Relaxed structures: Zr2PdZn2

One point defect at a time was put into Zr2PdZn2: Zr-on-Zn antisite; Zn-on-Pd antisite; H interstitial. The perfect cell has 30 atoms. Its lattice was held, and the atoms relaxed.

Zr2PdZn2 (P4/mbm), relaxed in r2SCAN:
{"group": "P4/mbm", "cell": {"a": 6.734, "c": 3.9}, "sites": [["Pd", "2b", 0, 0, 0.5], ["Zn", "4h", 0.13, 0.37, 0.5], ["Zr", "4g", 0.1712, 0.6712, 0]]}

A neutral Zr-on-Zn antisite in Zr2PdZn2 (P4/mbm), 30-atom cell, relaxed in r2SCAN:
{"group": "Amm2", "cell": {"a": 11.7, "b": 9.524, "c": 9.524}, "sites": [["Pd", "4d", 0, 0.2238, 0.2663], ["Pd", "8f", 0.3456, 0.2426, 0.7421], ["Zn", "2a", 0, 0, 0.1102], ["Zn", "4c", 0.3275, 0, 0.1397], ["Zn", "4c", 0.3442, 0, 0.8817], ["Zn", "4d", 0, 0.1291, 0.5333], ["Zn", "8f", 0.3369, 0.1324, 0.4821], ["Zr", "2a", 0, 0, 0.8203], ["Zr", "2b", 0.5, 0, 0.3233], ["Zr", "2b", 0.5, 0, 0.6678], ["Zr", "4c", 0.1553, 0, 0.3323], ["Zr", "4c", 0.1992, 0, 0.6656], ["Zr", "4e", 0.5, 0.1715, 0.0135], ["Zr", "8f", 0.1696, 0.1718, 0.0042]]}

A neutral Zr-on-Zn antisite in Zr2PdZn2 (P4/mbm), 30-atom cell, relaxed in PBEsol:
{"group": "Amm2", "cell": {"a": 11.601, "b": 9.446, "c": 9.446}, "sites": [["Pd", "4d", 0, 0.224, 0.2652], ["Pd", "8f", 0.3454, 0.2431, 0.7429], ["Zn", "2a", 0, 0, 0.1102], ["Zn", "4c", 0.3273, 0, 0.1394], ["Zn", "4c", 0.344, 0, 0.8811], ["Zn", "4d", 0, 0.1293, 0.5321], ["Zn", "8f", 0.3368, 0.132, 0.4836], ["Zr", "2a", 0, 0, 0.8218], ["Zr", "2b", 0.5, 0, 0.323], ["Zr", "2b", 0.5, 0, 0.6677], ["Zr", "4c", 0.1555, 0, 0.3322], ["Zr", "4c", 0.1973, 0, 0.6665], ["Zr", "4e", 0.5, 0.1718, 0.013], ["Zr", "8f", 0.1697, 0.1721, 0.0031]]}

A neutral Zn-on-Pd antisite in Zr2PdZn2 (P4/mbm), 30-atom cell, relaxed in r2SCAN:
{"group": "P4/m", "cell": {"a": 6.734, "c": 11.7}, "sites": [["Pd", "1c", 0.5, 0.5, 0], ["Pd", "2g", 0, 0, 0.32], ["Pd", "2h", 0.5, 0.5, 0.3332], ["Zn", "1a", 0, 0, 0], ["Zn", "4j", 0.1311, 0.3704, 0], ["Zn", "8l", 0.1303, 0.3698, 0.3347], ["Zr", "4k", 0.1704, 0.6711, 0.5], ["Zr", "8l", 0.1722, 0.6705, 0.1685]]}

A neutral Zn-on-Pd antisite in Zr2PdZn2 (P4/mbm), 30-atom cell, relaxed in PBEsol:
{"group": "P4/m", "cell": {"a": 6.679, "c": 11.601}, "sites": [["Pd", "1c", 0.5, 0.5, 0], ["Pd", "2g", 0, 0, 0.3205], ["Pd", "2h", 0.5, 0.5, 0.3331], ["Zn", "1a", 0, 0, 0], ["Zn", "4j", 0.1307, 0.3699, 0], ["Zn", "8l", 0.1302, 0.3696, 0.3347], ["Zr", "4k", 0.1704, 0.6714, 0.5], ["Zr", "8l", 0.1729, 0.6699, 0.1683]]}

A neutral H interstitial in Zr2PdZn2 (P4/mbm), 30-atom cell, relaxed in r2SCAN:
31
Lattice="6.7345 0 0 0 6.7345 0 0 0 11.7" pbc="T T T"
H 0.007 0.021 0
Zr 2.225 1.175 0
Zr 5.587 2.239 0
Zr 1.161 4.537 0
Zr 4.522 5.601 0
Pd 0.006 0.021 1.92
Pd 3.374 3.388 1.939
Zn 4.243 0.902 1.956
Zn 0.888 2.518 1.957
Zn 5.86 4.258 1.956
Zn 2.504 5.874 1.957
Zr 2.218 1.169 3.904
Zr 5.592 2.233 3.903
Zr 1.156 4.543 3.903
Zr 4.529 5.607 3.903
Pd 0.007 0.021 5.85
Zn 4.248 0.9 5.85
Zn 0.885 2.515 5.85
Pd 3.374 3.388 5.85
Zn 5.862 4.262 5.85
Zn 2.501 5.876 5.85
Zr 2.218 1.169 7.796
Zr 5.592 2.233 7.797
Zr 1.156 4.543 7.797
Zr 4.529 5.607 7.797
Zn 4.243 0.902 9.744
Zn 0.888 2.518 9.743
Zn 5.86 4.258 9.744
Zn 2.504 5.874 9.743
Pd 0.006 0.021 9.78
Pd 3.374 3.388 9.761

A neutral H interstitial in Zr2PdZn2 (P4/mbm), 30-atom cell, relaxed in PBEsol:
31
Lattice="6.6795 0 0 0 6.6795 0 0 0 11.6013" pbc="T T T"
H 0.007 0.022 0
Zr 2.206 1.166 0
Zr 5.542 2.22 0
Zr 1.152 4.5 0
Zr 4.485 5.555 0
Pd 0.006 0.021 1.918
Zn 4.209 0.895 1.939
Zn 0.881 2.496 1.939
Pd 3.346 3.361 1.928
Zn 5.813 4.224 1.938
Zn 2.482 5.827 1.939
Zr 2.199 1.161 3.872
Zr 5.545 2.214 3.87
Zr 1.147 4.507 3.87
Zr 4.493 5.56 3.869
Pd 0.008 0.021 5.801
Zn 4.214 0.891 5.801
Zn 0.877 2.494 5.801
Pd 3.346 3.359 5.801
Zn 5.814 4.228 5.801
Zn 2.481 5.827 5.801
Zr 2.199 1.161 7.73
Zr 5.545 2.214 7.731
Zr 1.147 4.507 7.731
Zr 4.493 5.56 7.732
Pd 0.006 0.021 9.684
Zn 4.209 0.895 9.663
Zn 0.881 2.496 9.662
Pd 3.346 3.361 9.673
Zn 5.813 4.224 9.663
Zn 2.482 5.827 9.662
